Relaxed structures: Au5AgSb

Biaxial strain was applied to Au5AgSb in the (100) plane. Positive strain is tensile. Indices refer to the conventional cell of the ordered crystal (P4/mmm). The atoms and the rest of the lattice relaxed, so that the only stress is the imposed one.

Au5AgSb (P4/mmm), relaxed in PBEsol (Quantum ESPRESSO):
{"group": "P4/mmm", "cell": {"a": 4.015, "c": 8.29}, "sites": [["Ag", "1a", 0, 0, 0], ["Au", "1c", 0.5, 0.5, 0], ["Au", "4i", 0, 0.5, 0.2533], ["Sb", "1b", 0, 0, 0.5]]}

Au5AgSb (P4/mmm), relaxed in SCAN+rVV10 (VASP):
{"group": "P4/mmm", "cell": {"a": 4.005, "c": 8.289}, "sites": [["Ag", "1a", 0, 0, 0], ["Au", "1c", 0.5, 0.5, 0], ["Au", "4i", 0, 0.5, 0.2557], ["Sb", "1b", 0, 0, 0.5]]}

Au5AgSb (P4/mmm), relaxed in vdW-DF (SIESTA):
{"group": "P4/mmm", "cell": {"a": 4.184, "c": 8.567}, "sites": [["Ag", "1a", 0, 0, 0], ["Au", "1c", 0.5, 0.5, 0], ["Au", "4i", 0, 0.5, 0.2507], ["Sb", "1b", 0, 0, 0.5]]}

Au5AgSb (P4/mmm), -1.5% biaxial strain in the (100) plane, relaxed in r2SCAN (VASP):
{"group": "Pmmm", "cell": {"a": 4.027, "b": 4.186, "c": 8.13}, "sites": [["Ag", "1a", 0, 0, 0], ["Au", "1f", 0.5, 0.5, 0], ["Au", "2r", 0, 0.5, 0.2583], ["Au", "2s", 0.5, 0, 0.2534], ["Sb", "1c", 0, 0, 0.5]]}

Au5AgSb (P4/mmm), -1.5% biaxial strain in the (100) plane, relaxed in PBEsol (Quantum ESPRESSO):
{"group": "Pmmm", "cell": {"a": 3.955, "b": 4.113, "c": 8.166}, "sites": [["Ag", "1a", 0, 0, 0], ["Au", "1f", 0.5, 0.5, 0], ["Au", "2r", 0, 0.5, 0.2564], ["Au", "2s", 0.5, 0, 0.2517], ["Sb", "1c", 0, 0, 0.5]]}

Au5AgSb (P4/mmm), -1.5% biaxial strain in the (100) plane, relaxed in SCAN+rVV10 (VASP):
{"group": "Pmmm", "cell": {"a": 3.946, "b": 4.102, "c": 8.162}, "sites": [["Ag", "1a", 0, 0, 0], ["Au", "1f", 0.5, 0.5, 0], ["Au", "2r", 0, 0.5, 0.2584], ["Au", "2s", 0.5, 0, 0.2542], ["Sb", "1c", 0, 0, 0.5]]}

Au5AgSb (P4/mmm), -1.5% biaxial strain in the (100) plane, relaxed in vdW-DF (SIESTA):
{"group": "Pmmm", "cell": {"a": 4.121, "b": 4.284, "c": 8.438}, "sites": [["Ag", "1a", 0, 0, 0], ["Au", "1f", 0.5, 0.5, 0], ["Au", "2r", 0, 0.5, 0.2539], ["Au", "2s", 0.5, 0, 0.2487], ["Sb", "1c", 0, 0, 0.5]]}

Au5AgSb (P4/mmm), -3% biaxial strain in the (100) plane, relaxed in r2SCAN (VASP):
{"group": "Pmmm", "cell": {"a": 3.966, "b": 4.28, "c": 8.007}, "sites": [["Ag", "1a", 0, 0, 0], ["Au", "1f", 0.5, 0.5, 0], ["Au", "2r", 0, 0.5, 0.262], ["Au", "2s", 0.5, 0, 0.2521], ["Sb", "1c", 0, 0, 0.5]]}

Au5AgSb (P4/mmm), -3% biaxial strain in the (100) plane, relaxed in PBEsol (Quantum ESPRESSO):
{"group": "Pmmm", "cell": {"a": 3.895, "b": 4.206, "c": 8.042}, "sites": [["Ag", "1a", 0, 0, 0], ["Au", "1f", 0.5, 0.5, 0], ["Au", "2r", 0, 0.5, 0.2602], ["Au", "2s", 0.5, 0, 0.2505], ["Sb", "1c", 0, 0, 0.5]]}

Au5AgSb (P4/mmm), -3% biaxial strain in the (100) plane, relaxed in SCAN+rVV10 (VASP):
{"group": "Pmmm", "cell": {"a": 3.885, "b": 4.201, "c": 8.038}, "sites": [["Ag", "1a", 0, 0, 0], ["Au", "1f", 0.5, 0.5, 0], ["Au", "2r", 0, 0.5, 0.2616], ["Au", "2s", 0.5, 0, 0.2528], ["Sb", "1c", 0, 0, 0.5]]}

Au5AgSb (P4/mmm), -3% biaxial strain in the (100) plane, relaxed in vdW-DF (SIESTA):
{"group": "Pmmm", "cell": {"a": 4.058, "b": 4.383, "c": 8.31}, "sites": [["Ag", "1a", 0, 0, 0], ["Au", "1f", 0.5, 0.5, 0], ["Au", "2r", 0, 0.5, 0.2579], ["Au", "2s", 0.5, 0, 0.2471], ["Sb", "1c", 0, 0, 0.5]]}

Au5AgSb (P4/mmm), -4.5% biaxial strain in the (100) plane, relaxed in r2SCAN (VASP):
{"group": "Pmmm", "cell": {"a": 3.904, "b": 4.366, "c": 7.883}, "sites": [["Ag", "1a", 0, 0, 0], ["Au", "1f", 0.5, 0.5, 0], ["Au", "2r", 0, 0.5, 0.2664], ["Au", "2s", 0.5, 0, 0.2507], ["Sb", "1c", 0, 0, 0.5]]}

Au5AgSb (P4/mmm), -4.5% biaxial strain in the (100) plane, relaxed in PBEsol (Quantum ESPRESSO):
{"group": "Pmmm", "cell": {"a": 3.835, "b": 4.293, "c": 7.917}, "sites": [["Ag", "1a", 0, 0, 0], ["Au", "1f", 0.5, 0.5, 0], ["Au", "2r", 0, 0.5, 0.2647], ["Au", "2s", 0.5, 0, 0.2493], ["Sb", "1c", 0, 0, 0.5]]}

Au5AgSb (P4/mmm), -4.5% biaxial strain in the (100) plane, relaxed in SCAN+rVV10 (VASP):
{"group": "Pmmm", "cell": {"a": 3.825, "b": 4.288, "c": 7.913}, "sites": [["Ag", "1a", 0, 0, 0], ["Au", "1f", 0.5, 0.5, 0], ["Au", "2r", 0, 0.5, 0.2662], ["Au", "2s", 0.5, 0, 0.2515], ["Sb", "1c", 0, 0, 0.5]]}

Au5AgSb (P4/mmm), -4.5% biaxial strain in the (100) plane, relaxed in vdW-DF (SIESTA):
{"group": "Pmmm", "cell": {"a": 3.996, "b": 4.477, "c": 8.181}, "sites": [["Ag", "1a", 0, 0, 0], ["Au", "1f", 0.5, 0.5, 0], ["Au", "2r", 0, 0.5, 0.2624], ["Au", "2s", 0.5, 0, 0.2457], ["Sb", "1c", 0, 0, 0.5]]}

Au5AgSb (P4/mmm), -4.5% biaxial strain in the (100) plane, other dimensions held, relaxed in r2SCAN (VASP):
{"group": "Pmmm", "cell": {"a": 3.904, "b": 4.088, "c": 7.883}, "sites": [["Ag", "1a", 0, 0, 0], ["Au", "1f", 0.5, 0.5, 0], ["Au", "2r", 0, 0.5, 0.2637], ["Au", "2s", 0.5, 0, 0.2556], ["Sb", "1c", 0, 0, 0.5]]}

Au5AgSb (P4/mmm), -4.5% biaxial strain in the (100) plane, other dimensions held, relaxed in PBEsol (Quantum ESPRESSO):
{"group": "Pmmm", "cell": {"a": 3.835, "b": 4.015, "c": 7.917}, "sites": [["Ag", "1a", 0, 0, 0], ["Au", "1f", 0.5, 0.5, 0], ["Au", "2r", 0, 0.5, 0.2622], ["Au", "2s", 0.5, 0, 0.2543], ["Sb", "1c", 0, 0, 0.5]]}

Au5AgSb (P4/mmm), -4.5% biaxial strain in the (100) plane, other dimensions held, relaxed in SCAN+rVV10 (VASP):
{"group": "Pmmm", "cell": {"a": 3.825, "b": 4.006, "c": 7.913}, "sites": [["Ag", "1a", 0, 0, 0], ["Au", "1f", 0.5, 0.5, 0], ["Au", "2r", 0, 0.5, 0.2639], ["Au", "2s", 0.5, 0, 0.2563], ["Sb", "1c", 0, 0, 0.5]]}

Au5AgSb (P4/mmm), -4.5% biaxial strain in the (100) plane, other dimensions held, relaxed in vdW-DF (SIESTA):
{"group": "Pmmm", "cell": {"a": 3.996, "b": 4.184, "c": 8.181}, "sites": [["Ag", "1a", 0, 0, 0], ["Au", "1f", 0.5, 0.5, 0], ["Au", "2r", 0, 0.5, 0.2591], ["Au", "2s", 0.5, 0, 0.2513], ["Sb", "1c", 0, 0, 0.5]]}
